Crystal record: Ta3NbNi8 (P3m1)

This crystal was built from Ta3NbCo8 (P3m1; itself made from TaCo2 by substitution) by replacing Co by Ni.

PBEsol: plane-wave DFT (VASP), gave the structure
PET-OMat-S: machine-learned potential, relaxed for itself

Computing times, on virtual CPUs of a shared Intel Xeon server
Method | k-points | One run
PBEsol (VASP) | 9×9×5 | 2 min on 4 CPUs
LAK (VASP) | 9×9×5 | 9.4 min on 4 CPUs
PET-OMat-S | n/a | under 1 s on 1 CPU
One run is the wall time to compute the 12-atom cell from scratch, at fixed geometry with those k-points, plus any analysis of its bands, orbitals and charges, which differs between methods.

The properties listed below are for a state with no moment on Ni. The density of states is a broadened average over interpolated bands, and can be 20% or more from the value at the Fermi level itself.

The crystal is trigonal, P3m1 (No. 156), with a = 4.736 Å, c = 7.697 Å. Its sites are Ni 3d (0.5022, 0.0044, 0.749), 3d (0.1646, 0.3291, 0.251), 1b (1/3, 2/3, 0.500), 1b (1/3, 2/3, 0); Nb 1a (0, 0, 0.946); Ta 1a (0, 0, 0.560), 1c (2/3, 1/3, 0.440), 1c (2/3, 1/3, 0.054).

At 0 K, PET-OMat-S finds a vibration that is very soft or unstable.

Property | Method and value
Formation energy (eV/atom) | PBEsol gives −0.249, PET-OMat-S gives −0.221
Volume per atom (Å³) | PBEsol gives 12.46, PET-OMat-S gives 12.89
Bulk modulus (GPa) | PET-OMat-S gives 214
Density of states within 0.4 eV of E_F (states/eV per atom) | PBEsol gives 1.26

It has no band gap in PBEsol, and the states at the Fermi level are mainly Ni d and Ta d.